Relaxed structures: Yb2Ti2O7

In Yb2Ti2O7, every Yb atom was replaced by Sc, Er or Bi. Each began in the structure of Yb2Ti2O7, and the atoms and the lattice relaxed within its symmetry.

Yb2Ti2O7 (Fd-3m), relaxed in r2SCAN (VASP):
{"group": "Fd-3m", "origin": 2, "cell": {"a": 9.986}, "sites": [["O", "8b", 0.125, 0.125, 0.625], ["O", "48f", 0.0831, 0.375, 0.375], ["Ti", "16c", 0, 0, 0], ["Yb", "16d", 0, 0, 0.5]]}

Bi2Ti2O7 (Fd-3m), unstable to distortion according to a learned potential, relaxed in r2SCAN (VASP):
{"group": "Fd-3m", "origin": 2, "cell": {"a": 10.335}, "sites": [["Bi", "16c", 0, 0, 0], ["O", "8a", 0.125, 0.125, 0.125], ["O", "48f", 0.0737, 0.375, 0.875], ["Ti", "16d", 0, 0, 0.5]]}

Bi2Ti2O7 (Fd-3m), unstable to distortion according to a learned potential, relaxed in PBEsol (VASP):
{"group": "Fd-3m", "origin": 2, "cell": {"a": 10.296}, "sites": [["Bi", "16c", 0, 0, 0], ["O", "8a", 0.125, 0.125, 0.125], ["O", "48f", 0.0739, 0.375, 0.875], ["Ti", "16d", 0, 0, 0.5]]}

Sc2Ti2O7 (Fd-3m), held on the lattice of Yb2Ti2O7, relaxed in r2SCAN (VASP):
{"group": "Fd-3m", "origin": 2, "cell": {"a": 9.986}, "sites": [["O", "8a", 0.125, 0.125, 0.125], ["O", "48f", 0.0853, 0.375, 0.875], ["Sc", "16c", 0, 0, 0], ["Ti", "16d", 0, 0, 0.5]]}
